Relaxed structures: Fe2SSe

In Fe2SSe, every Fe atom was replaced by Cr, Mn, Co or Ni. Each began in the structure of Fe2SSe, and the atoms and the lattice relaxed within its symmetry.

Cr2SSe (P4mm), spin-polarized, relaxed in PBE+D3(BJ) (VASP):
{"group": "P4mm", "cell": {"a": 3.452, "c": 5.72}, "sites": [["Cr", "2c", 0, 0.5, 0.0077], ["S", "1b", 0.5, 0.5, 0.2718], ["Se", "1a", 0, 0, 0.7128]]}

Mn2SSe (P4mm), spin-polarized, relaxed in PBE+D3(BJ) (VASP):
{"group": "P4mm", "cell": {"a": 3.53, "c": 5.47}, "sites": [["Mn", "2c", 0, 0.5, 0.0094], ["S", "1b", 0.5, 0.5, 0.2601], ["Se", "1a", 0, 0, 0.721]]}

Co2SSe (P4mm), spin-polarized, relaxed in PBE+D3(BJ) (VASP):
{"group": "P4mm", "cell": {"a": 3.598, "c": 4.895}, "sites": [["Co", "2c", 0, 0.5, 0.013], ["S", "1b", 0.5, 0.5, 0.256], ["Se", "1a", 0, 0, 0.718]]}

Ni2SSe (P4mm), relaxed in PBE+D3(BJ) (VASP):
{"group": "P4mm", "cell": {"a": 3.74, "c": 4.708}, "sites": [["Ni", "2c", 0, 0.5, 0.0132], ["S", "1b", 0.5, 0.5, 0.2583], ["Se", "1a", 0, 0, 0.7153]]}

Co2SSe (P4mm), held on the lattice of Fe2SSe, spin-polarized, relaxed in PBE+D3(BJ) (VASP):
{"group": "P4mm", "cell": {"a": 3.609, "c": 5.086}, "sites": [["Co", "2c", 0, 0.5, 0.0126], ["S", "1b", 0.5, 0.5, 0.2464], ["Se", "1a", 0, 0, 0.7283]]}
